CdHg4S2Se3 (I-4m2)

The starting structure is that of CdHg4Se5 (I-4m2), with 2/5 of the Se replaced by S in one ordered arrangement.

How was it computed?
VASP relaxed the cell in r2SCAN, with PBE PAW potentials (S, Se, Cd, Hg), a 450 eV cutoff, Gaussian smearing of 0.02 eV. That geometry also served for the hybrid HSE06 (VASP). A copy was also relaxed with PBEsol (VASP) and the machine-learned potential PET-OMat-S.

Computing times, on virtual CPUs of a shared Intel Xeon server
Method | k-points | One run
r2SCAN (VASP) | 6×6×6 | 4.3 min on 2 CPUs
PBEsol (VASP) | 6×6×6 | 3.8 min on 1 CPU
TASK (VASP) | 6×6×6 | 12 min on 1 CPU
HSE06 (VASP) | 3×3×3 | 4.5 min on 8 CPUs
PET-OMat-S | n/a | under 1 s on 1 CPU
One run is the wall time to compute the 10-atom cell from scratch, at fixed geometry with those k-points, plus any analysis of its bands, orbitals and charges, which differs between methods.

Spin-orbit coupling is left out of the properties listed below, though the crystal holds Hg. The formation energy's elemental references include the S8 molecule.

What does the calculation predict?
Property | r2SCAN | HSE06 | PBEsol | PET-OMat-S
Band gap (eV) | 0.00 | 0.25 | 0.00 | n/a
Formation energy (eV/atom) | −0.336 | n/a | −0.272 | −0.265
Volume per atom (Å³) | 28.08 | n/a | 27.42 | 29.06
Bulk modulus (GPa) | n/a | n/a | 55 | 44
Shear modulus (GPa) | n/a | n/a | 15 | 15
Debye temperature from elasticity (K) | n/a | n/a | 159 | 161

It has no band gap in r2SCAN.

What is known of its stability?
At 0 K, PBEsol finds no imaginary vibration at the zone centre.

Where are the atoms?
data_CdHg4S2Se3
_symmetry_space_group_name_H-M 'I-4m2'
_symmetry_Int_Tables_number 119
_cell_length_a 4.305
_cell_length_b 4.305
_cell_length_c 30.3
_cell_angle_alpha 90
_cell_angle_beta 90
_cell_angle_gamma 90
loop_
_atom_site_label
_atom_site_fract_x
_atom_site_fract_y
_atom_site_fract_z
S1 0 0.5 0.0459
Se1 0 0.5 0.25
Se2 0.5 0 0.1454
Cd1 0 0 0.5
Hg1 0 0 0.0932
Hg2 0 0 0.3023

Cd has 4 S at 2.56 Å.